Relaxed structures: TbScGe

The outermost plane of Tb on both faces of a (001) film of TbScGe was replaced by Y, Er or Lu. The film has 6 atoms in its cell. They relaxed, at the in-plane lattice that an earlier step gave it.

A (001) film of TbScGe, about 8 Å thick, spin-polarized, relaxed in PBEsol:
6
Lattice="4.1858 0 0 0 4.1858 0 0 0 18.4797" pbc="T T F"
Tb 2.093 2.093 6.592
Ge 0 0 7.26
Sc 2.093 0 9.24
Sc 0 2.093 9.24
Ge 0 0 11.22
Tb 2.093 2.093 11.888

A (001) film of TbScGe, about 8 Å thick, with Y for the outermost Tb, relaxed in PBEsol:
6
Lattice="4.1858 0 0 0 4.1858 0 0 0 18.3065" pbc="T T F"
Y 2.093 2.093 6.515
Ge 0 0 7.15
Sc 2.093 0 9.153
Sc 0 2.093 9.153
Ge 0 0 11.156
Y 2.093 2.093 11.792

A (001) film of TbScGe, about 8 Å thick, with Er for the outermost Tb, spin-polarized, relaxed in PBEsol:
6
Lattice="4.1858 0 0 0 4.1858 0 0 0 18.3065" pbc="T T F"
Er 2.093 2.093 6.521
Ge 0 0 7.186
Sc 2.093 0 9.153
Sc 0 2.093 9.153
Ge 0 0 11.12
Er 2.093 2.093 11.785

A (001) film of TbScGe, about 8 Å thick, with Lu for the outermost Tb, relaxed in PBEsol:
6
Lattice="4.1858 0 0 0 4.1858 0 0 0 18.3065" pbc="T T F"
Lu 2.093 2.093 6.626
Ge 0 0 7.129
Sc 2.093 0 9.153
Sc 0 2.093 9.153
Ge 0 0 11.177
Lu 2.093 2.093 11.681
